Crystal record: MgCdSbBr (R3m)

MgCdSbBr was derived from MgCdAsI (R3m; itself made from CdTe by substitution) by replacing I by Br, then replacing As by Sb.

Method
PBE+D3(BJ): plane-wave DFT (VASP), gave the structure

Computing times, on virtual CPUs of a shared server
Method | k-points | One run
PBE+D3(BJ) (VASP) | 10×10×10 | 75 s on 1 CPU
r2SCAN+rVV10 (VASP) | 10×10×10 | 6.4 min on 1 CPU
HSE06 (VASP) | 5×5×5 | 6.6 min on 2 CPUs
One run is the wall time to compute the 4-atom cell from scratch, at fixed geometry with those k-points, plus any analysis of its bands, orbitals and charges, which differs between methods.

A machine-learned potential finds that this structure, once disturbed, distorts and gains at least 134 meV per atom. The formation energy's elemental references include the Br2 molecule.

Properties
Property | PBE+D3(BJ)
Formation energy (eV/atom) | −0.440
Volume per atom (Å³) | 32.07
Bulk modulus (GPa) | 13
Shear modulus (GPa) | 5
Highest TO phonon at Γ (cm⁻¹) | 258

It has no band gap in PBE+D3(BJ).

Stability
At 0 K, PBE+D3(BJ) finds no imaginary vibration at the zone centre.

Structure
The crystal is trigonal (R3m). Its primitive cell in POSCAR format:
MgCdSbBr
1.0
2.3454 4.0623 0
-2.3454 4.0623 0
0 -2.7082 6.731
Mg Sb Cd Br
1 1 1 1
Direct
0.9913 0.9913 0.9739
0.8561 0.8561 0.5684
0.5366 0.5366 0.6097
0.366 0.366 0.0979

Mg has 3 Br at 2.83 and 1 Sb at 2.73 Å; Cd has 3 Sb at 2.72 Å.